Trigonal La3Ni5SiO14 from first principles

The starting structure is that of La3Ga5SiO14 (P3), with Ga replaced by Ni.

Method
VASP relaxed the atoms and the lattice in PBE+U, with PBE PAW potentials (O, Si, Ni_pv, La), a 520 eV cutoff, Gaussian smearing of 0.05 eV, U = 6.2 eV on Ni d and 3×3×5 k-points along the computed cell's own vectors. r2SCAN was run once at that geometry, with no U, from the same starting spins. The spins are collinear and spin–orbit coupling is left out, so no moment has an orbital part. An atom's moment is the part within a sphere round it, so the atoms' moments needn't add up to the cell's. In a test, such moments on V to Ni lay typically 0.2 to 0.4 μB from measured ordered moments. In a test, a search of spin orders like the one below ended with antiparallel spins for three in four known antiferromagnets, and with parallel ones for seven in eight ferromagnets.

Computing times, on virtual CPUs of a shared Intel Xeon server
Method | k-points | Work | Runs | Total CPU time
PBE+U (VASP) | 3×3×5 | 1 cell of 23 atoms, relaxed | 13 | 33 h
r2SCAN (VASP) | 3×3×5 | 1 cell of 23 atoms, fixed geometry | 1 | 96 min
A total includes any relaxation, mostly from another method's geometry, and further runs for band edges, spin states, other properties or references, whose cells and meshes can differ.

In a metal, r2SCAN tends to overstate moments. The PBE+U formation energy is against the pure elements, each relaxed by the same method but with no U on Ni. It includes the fitted corrections of Wang et al. (2021) that the Materials Project uses: −0.687 eV for each O and −2.541 eV for each Ni. In a test on known compounds, such values lay typically 0.05 eV per atom from measured enthalpies, and over 0.18 in one case of ten. It doesn't show whether the crystal is stable against other compounds.

Structure
The crystal is trigonal, P3 (No. 143), with a = 8.007 Å, c = 5.196 Å. These and the sites are of the conventional cell, and the computed one has 23 atoms.

Element | Site | Position | Spin moment in PBE+U (μB) | Spin moment in r2SCAN (μB)
O | 1a | 0, 0, 0.2260 | −0.01 | 0.00
O | 1b | 1/3, 2/3, 0.8530 | 0.15 | 0.19
O | 3d | 0.1097, 0.5917, 0.3281 | 0.05 | 0.15
O | 3d | 0.1704, 0.2083, 0.6551 | 0.03 | 0.07
O | 3d | 0.4964, 0.1311, 0.7472 | −0.16 | 0.04
O | 3d | 0.4270, 0.2244, 0.1735 | −0.20 | −0.04
Si | 1a | 0, 0, 0.5453 | 0.00 | 0.00
Ni | 3d | 0.4416, 0.3240, 0.5151 | 1.63 | 1.36
Ni | 1c | 2/3, 1/3, 0.9798 | 0.85 | 0.08
Ni | 1b | 1/3, 2/3, 0.5073 | 1.94 | 1.70
La | 3d | 0.1028, 0.3372, 0.0439 | 0.01 | 0.01

Results
Property | Method and value
Net spin moment of the 23-atom cell | PBE+U gives 7.00 μB, r2SCAN gives 7.00 μB
Formation energy | PBE+U gives −2.177 eV/atom
Volume | PBE+U gives 12.54 Å³ per atom

In PBE+U the state given has parallel spins, and no gap or one of under 0.1 eV. Its spins started with sizes of 3 μB on Ni. The crystal was first relaxed from a start with parallel spins, and two other patterns of signs were then tried at that geometry. The first state is the one given. The nearest other had antiparallel spins that don't cancel, with a net moment of 1.00 μB for this cell, and lay 46 meV per atom of Ni above it. An order that wasn't tried may lie lower. The relaxation kept the symmetry of the atoms and their starting spins. Any distortions of under 0.02 Å were then averaged out. r2SCAN reached another spin state than PBE+U did.